Relaxed structures: Ga3AlN4

In Ga3AlN4, one Ga atom in 12 (site 2 of 3) was replaced by Cd or In. All runs used one cell of 32 atoms, in which the atoms and the lattice relaxed.

Cd substituting for Ga (site 2 of 3) in Ga3AlN4 (Pm), 1 in 12, spin-polarized, relaxed in PBEsol (Quantum ESPRESSO):
32
Lattice="-5.5057 -0.0021 -5.2001 -5.51 -0.0021 5.2033 -0.0045 6.365 5.2017" pbc="T T T"
Ga -4.622 -0.002 -2.593
N -6.499 -0.002 -2.163
N -3.686 1.584 -1.915
Cd -6.485 -0.002 0.01
Ga -0.954 0 0.041
Ga -9.219 1.615 0.037
Ga -3.69 1.595 0.04
Ga -6.478 3.173 0.03
N -10.113 -0.004 0.641
N -1.857 1.597 0.691
N -4.653 3.162 0.685
N -7.366 4.764 0.693
N -4.447 -0.002 0.764
N -7.48 1.751 0.821
Al -1.87 1.598 2.604
Ga -4.634 3.187 2.649
Al -7.379 4.764 2.605
Ga -4.602 -0.002 2.681
Al -7.388 1.607 2.685
Ga -10.142 3.173 2.65
Al -1.882 4.755 2.684
N -6.495 -0.002 3.259
N -3.66 1.611 3.281
N -6.496 3.196 3.273
N -0.988 3.166 3.271
N -9.169 4.75 3.283
N -3.69 4.779 3.287
Ga -6.48 3.187 5.232
Ga -9.223 4.743 5.239
Ga -3.693 4.767 5.241
N -4.655 3.199 5.886
N -7.483 4.608 6.023

In substituting for Ga (site 2 of 3) in Ga3AlN4 (Pm), 1 in 12, relaxed in PBEsol (Quantum ESPRESSO):
32
Lattice="-5.514 -0.0021 -5.1802 -5.5157 -0.0021 5.1807 -0.0033 6.3726 5.1805" pbc="T T T"
Ga -4.619 -0.002 -2.584
N -6.51 -0.002 -2.081
N -3.69 1.589 -1.915
In -6.486 -0.002 0.044
Ga -0.959 0 0.033
Ga -9.243 1.621 0.04
Ga -3.683 1.6 0.043
Ga -6.485 3.193 0.038
N -10.134 -0.004 0.639
N -4.5 -0.002 0.728
N -1.855 1.591 0.697
N -4.655 3.163 0.675
N -7.371 4.778 0.697
N -7.465 1.708 0.785
Al -1.874 1.604 2.597
Ga -10.155 3.181 2.635
Ga -4.64 3.186 2.635
Al -7.39 4.765 2.597
Ga -4.606 -0.002 2.667
Al -7.4 1.611 2.668
Al -1.886 4.758 2.667
N -6.507 -0.002 3.226
N -3.664 1.606 3.262
N -6.508 3.197 3.253
N -0.993 3.173 3.253
N -9.18 4.761 3.263
N -3.692 4.781 3.265
Ga -6.486 3.175 5.219
Ga -9.245 4.745 5.221
Ga -3.685 4.77 5.223
N -4.656 3.206 5.856
N -7.467 4.659 5.966
